ScFe4Au (F-43m)

ScFe4Au was built from ZrFe4Au (F-43m) by replacing Zr by Sc.

Method
Structure relaxed by r2SCAN in a DFT program. Relaxed separately: the hybrid HSE06 and PBEsol.

Computing times, on virtual CPUs of a shared Intel Xeon server
Method | k-points | One run
r2SCAN | 9×9×9 | 5.4 min on 1 CPU
PBEsol | 9×9×9 | 1.8 min on 1 CPU
r2SCAN+rVV10 | 9×9×9 | 3.4 min on 2 CPUs
HISS | 7×7×7 | 2.7 min on 8 CPUs
HSE06 | 7×7×7 | 2 min on 8 CPUs
PBEsol+DMFT (w2dynamics) | 16×16×16 | not given
One run is the wall time to compute the 6-atom cell from scratch, at fixed geometry with those k-points, plus any analysis of its bands, orbitals and charges, which differs between methods. DMFT's k-points and times are for primitive cells, which can have fewer atoms, and one run covers its bands and all the iterations of its loop.

r2SCAN tends to overstate a metal's moments. HSE06 tends to make a metal's bands too wide and its moments too large, so a GGA is often nearer to measurement. The density of states is a broadened average over interpolated bands, and can be 20% or more from the value at the Fermi level itself. Bulk ScFe4Au was computed with parallel spins. At its relaxed geometry under PBEsol, the lower of two antiparallel starts ends about 50 meV per magnetic atom higher, and no other order was tried. That test may not hold for r2SCAN, which finds much larger moments.

Structure
The crystal is cubic (F-43m). Its primitive cell in fractional coordinates:
a, b, c = 4.924, 4.924, 4.924 Å; α, β, γ = 60°, 60°, 60°
Fe 0.3747 0.8759 0.3747
Fe 0.3747 0.3747 0.8759
Fe 0.3747 0.3747 0.3747
Fe 0.8759 0.3747 0.3747
Sc 0 0 0
Au 0.75 0.75 0.75

Properties
Formation energy (eV/atom): r2SCAN gives −0.133, HSE06 gives −0.139, PBEsol gives −0.165
Spin moment per atom (μB): r2SCAN gives 1.60, HSE06 gives 1.74, PBEsol gives 1.40
Volume per atom (Å³): r2SCAN gives 14.07, HSE06 gives 14.76, PBEsol gives 13.21
Bulk modulus (GPa): PBEsol gives 163
Density of states at E_F (states/eV per atom): r2SCAN gives 0.68, HSE06 gives 0.42, PBEsol gives 0.88
Shear modulus (GPa): PBEsol gives 88

It has no band gap in r2SCAN, and the states at the Fermi level are mainly Fe d. It has none in HISS or HSE06 either. Dynamical mean-field theory (PBEsol+DMFT in w2dynamics; U = 6.6 eV and J = 0.82 eV on Fe d) describes the paramagnet at 600 K. Such results depend on U and J. The paramagnet is a metal whose quasiparticles are damped, so its mass enhancement is rough. It has a mass enhancement of 4.2 and unscreened d moments of up to 1.8 μB.

Stability
At 0 K, r2SCAN finds no imaginary vibration at the zone centre.